Relaxed structures: AuAg2Sn

In AuAg2Sn, every Ag atom was replaced by Ni or Pd. Each began in the structure of AuAg2Sn, and the atoms and the lattice relaxed within its symmetry.

AuAg2Sn (P4/mmm), relaxed in N12 (VASP):
{"group": "P4/mmm", "cell": {"a": 4.155, "c": 4.305}, "sites": [["Ag", "2e", 0, 0.5, 0.5], ["Au", "1a", 0, 0, 0], ["Sn", "1c", 0.5, 0.5, 0]]}

AuAg2Sn (P4/mmm), relaxed in LDA (GPAW):
{"group": "P4/mmm", "cell": {"a": 4.083, "c": 4.241}, "sites": [["Ag", "2e", 0, 0.5, 0.5], ["Au", "1a", 0, 0, 0], ["Sn", "1c", 0.5, 0.5, 0]]}

AuAg2Sn (P4/mmm), relaxed in HSE06 (our DFT code):
{"group": "P4/mmm", "cell": {"a": 4.156, "c": 4.429}, "sites": [["Ag", "2e", 0, 0.5, 0.5], ["Au", "1a", 0, 0, 0], ["Sn", "1c", 0.5, 0.5, 0]]}

AuAg2Sn (P4/mmm), relaxed in HSE12+SOC (our DFT code):
{"group": "P4/mmm", "cell": {"a": 4.144, "c": 4.42}, "sites": [["Ag", "2e", 0, 0.5, 0.5], ["Au", "1a", 0, 0, 0], ["Sn", "1c", 0.5, 0.5, 0]]}

AuNi2Sn (P4/mmm), relaxed in PBEsol (our DFT code):
{"group": "P4/mmm", "cell": {"a": 4.066, "c": 3.446}, "sites": [["Au", "1a", 0, 0, 0], ["Ni", "2e", 0, 0.5, 0.5], ["Sn", "1c", 0.5, 0.5, 0]]}

AuNi2Sn (P4/mmm), relaxed in N12 (VASP):
{"group": "P4/mmm", "cell": {"a": 4.111, "c": 3.394}, "sites": [["Au", "1a", 0, 0, 0], ["Ni", "2e", 0, 0.5, 0.5], ["Sn", "1c", 0.5, 0.5, 0]]}

AuNi2Sn (P4/mmm), relaxed in LDA (GPAW):
{"group": "P4/mmm", "cell": {"a": 4.032, "c": 3.41}, "sites": [["Au", "1a", 0, 0, 0], ["Ni", "2e", 0, 0.5, 0.5], ["Sn", "1c", 0.5, 0.5, 0]]}

AuNi2Sn (P4/mmm), relaxed in r2SCAN (our DFT code):
{"group": "P4/mmm", "cell": {"a": 4.082, "c": 3.468}, "sites": [["Au", "1a", 0, 0, 0], ["Ni", "2e", 0, 0.5, 0.5], ["Sn", "1c", 0.5, 0.5, 0]]}

AuNi2Sn (P4/mmm), relaxed in HSE06 (our DFT code):
{"group": "P4/mmm", "cell": {"a": 4.124, "c": 3.384}, "sites": [["Au", "1a", 0, 0, 0], ["Ni", "2e", 0, 0.5, 0.5], ["Sn", "1c", 0.5, 0.5, 0]]}

AuNi2Sn (P4/mmm), relaxed in HSE12+SOC (our DFT code):
{"group": "P4/mmm", "cell": {"a": 4.105, "c": 3.382}, "sites": [["Au", "1a", 0, 0, 0], ["Ni", "2e", 0, 0.5, 0.5], ["Sn", "1c", 0.5, 0.5, 0]]}

AuPd2Sn (P4/mmm), relaxed in N12 (VASP) (doubtful: it relaxed to a cell whose proportions differ from the given one's by over 8%):
{"group": "P4/mmm", "cell": {"a": 4.257, "c": 3.687}, "sites": [["Au", "1a", 0, 0, 0], ["Pd", "2e", 0, 0.5, 0.5], ["Sn", "1c", 0.5, 0.5, 0]]}

AuPd2Sn (P4/mmm), relaxed in LDA (GPAW):
{"group": "P4/mmm", "cell": {"a": 4.085, "c": 3.853}, "sites": [["Au", "1a", 0, 0, 0], ["Pd", "2e", 0, 0.5, 0.5], ["Sn", "1c", 0.5, 0.5, 0]]}

AuPd2Sn (P4/mmm), relaxed in r2SCAN (our DFT code):
{"group": "P4/mmm", "cell": {"a": 4.153, "c": 3.901}, "sites": [["Au", "1a", 0, 0, 0], ["Pd", "2e", 0, 0.5, 0.5], ["Sn", "1c", 0.5, 0.5, 0]]}

AuPd2Sn (P4/mmm), held on the lattice of AuAg2Sn, relaxed in PBEsol (our DFT code):
{"group": "P4/mmm", "cell": {"a": 4.127, "c": 4.286}, "sites": [["Au", "1a", 0, 0, 0], ["Pd", "2e", 0, 0.5, 0.5], ["Sn", "1c", 0.5, 0.5, 0]]}

AuPd2Sn (P4/mmm), held on the lattice of AuAg2Sn, relaxed in N12 (VASP):
{"group": "P4/mmm", "cell": {"a": 4.155, "c": 4.305}, "sites": [["Au", "1a", 0, 0, 0], ["Pd", "2e", 0, 0.5, 0.5], ["Sn", "1c", 0.5, 0.5, 0]]}

AuPd2Sn (P4/mmm), held on the lattice of AuAg2Sn, relaxed in LDA (GPAW):
{"group": "P4/mmm", "cell": {"a": 4.083, "c": 4.241}, "sites": [["Au", "1a", 0, 0, 0], ["Pd", "2e", 0, 0.5, 0.5], ["Sn", "1c", 0.5, 0.5, 0]]}

AuPd2Sn (P4/mmm), held on the lattice of AuAg2Sn, relaxed in r2SCAN (our DFT code):
{"group": "P4/mmm", "cell": {"a": 4.149, "c": 4.383}, "sites": [["Au", "1a", 0, 0, 0], ["Pd", "2e", 0, 0.5, 0.5], ["Sn", "1c", 0.5, 0.5, 0]]}

AuPd2Sn (P4/mmm), held on the lattice of AuAg2Sn, relaxed in HSE06 (our DFT code):
{"group": "P4/mmm", "cell": {"a": 4.156, "c": 4.429}, "sites": [["Au", "1a", 0, 0, 0], ["Pd", "2e", 0, 0.5, 0.5], ["Sn", "1c", 0.5, 0.5, 0]]}

AuPd2Sn (P4/mmm), held on the lattice of AuAg2Sn, relaxed in HSE12+SOC (our DFT code):
{"group": "P4/mmm", "cell": {"a": 4.144, "c": 4.42}, "sites": [["Au", "1a", 0, 0, 0], ["Pd", "2e", 0, 0.5, 0.5], ["Sn", "1c", 0.5, 0.5, 0]]}
